Crystal record: ScNbSi4 (F222)

The starting structure is that of TiSi2 (Fddd), with Ti replaced by equal parts of Sc and Nb in one ordered arrangement.

How was it computed?
The geometry is from PBEsol (GPAW, 450 eV cutoff) under symmetry constraints. Values from the machine-learned potential PET-OMat-S follow a separate relaxation.

Computing times, on virtual CPUs of a shared server
Method | k-points | One run
PBEsol (GPAW) | 11×11×11 | 2.5 min on 4 CPUs
PET-OMat-S | n/a | under 1 s on 1 CPU
One run is the wall time to compute the 6-atom cell from scratch, at fixed geometry with those k-points, plus any analysis of its bands, orbitals and charges, which differs between methods.

The density of states is a broadened average over interpolated bands, and can be 20% or more from the value at the Fermi level itself.

Where are the atoms?
The crystal is orthorhombic (F222). Its primitive cell in fractional coordinates:
a, b, c = 6.068, 5.02, 4.866 Å; α, β, γ = 75.71°, 53.29°, 51°
Si 0.8441 0.1559 0.8441
Si 0.1559 0.8441 0.1559
Si 0.0889 0.4111 0.0889
Si 0.4111 0.0889 0.4111
Sc 0.5 0.5 0.5
Nb 0.75 0.75 0.75

What does the calculation predict?
Property | Method and value
Formation energy (eV/atom) | PBEsol gives −0.573, PET-OMat-S gives −0.450
Volume per atom (Å³) | PBEsol gives 15.05, PET-OMat-S gives 15.52
Bulk modulus (GPa) | PET-OMat-S gives 129
Density of states at E_F (states/eV per atom) | PBEsol gives 0.35

It has no band gap in PBEsol, and the states at the Fermi level are mainly Nb d, Sc d and Si p.

What is known of its stability?
At 0 K, PET-OMat-S finds no imaginary vibration in a supercell of 48 atoms.